Orthorhombic CdSiAs2 from first principles

This crystal was modelled from CdGeAs2 (I-42d) by rearranging the Ge and Cd atoms into a pattern of space group Aem2, then replacing Ge by Si.

Structure relaxed by r2SCAN in the program VASP. Relaxed separately: PBEsol (VASP) and the machine-learned potential PET-OMAD-S.

Computing times, on virtual CPUs of a shared Intel Xeon server
Method | k-points | One run
r2SCAN (VASP) | 5×5×4 | not given
r2SCAN (GPAW) | 5×5×4 | 17 min on 8 CPUs
PBEsol (VASP) | 5×5×4 | not given
SCAN (VASP) | 5×5×4 | not given
PET-OMAD-S | n/a | under 1 s on 1 CPU
One run is the wall time to compute the 16-atom cell from scratch, at fixed geometry with those k-points, plus any analysis of its bands, orbitals and charges, which differs between methods.

Method | Formation energy (eV/atom) | Volume per atom (Å³) | Bulk modulus (GPa)
r2SCAN | −0.155 | 24.23 | n/a
PBEsol | −0.052 | 24.00 | n/a
PET-OMAD-S | −0.058 | 23.95 | 62

It has no band gap in r2SCAN.

A sample of this composition has been made, with a cell that fits I-42d (quoted by Martinez et al., 2015).

At 0 K, PET-OMAD-S finds no imaginary vibration in a supercell of 64 atoms.

{"space_group": "Aem2 (No. 39)", "abc_angstrom": [8.339, 8.221, 11.311], "angles": [90, 90, 90], "sites": [["Si", "4c", 0.7307, 0.25, 0.2503], ["Si", "4b", 0.5, 0, 0.0109], ["Cd", "4a", 0, 0, 0.4938], ["As", "8d", 0.7332, 0.0193, 0.1254], ["As", "4c", 0.507, 0.25, 0.3871], ["As", "4c", 0.035, 0.25, 0.8567], ["Cd", "4c", 0.2423, 0.25, 0.2504]]}

Cd has 4 As at 2.59 to 2.70 Å; Si has 4 As at 2.29 to 2.49 Å.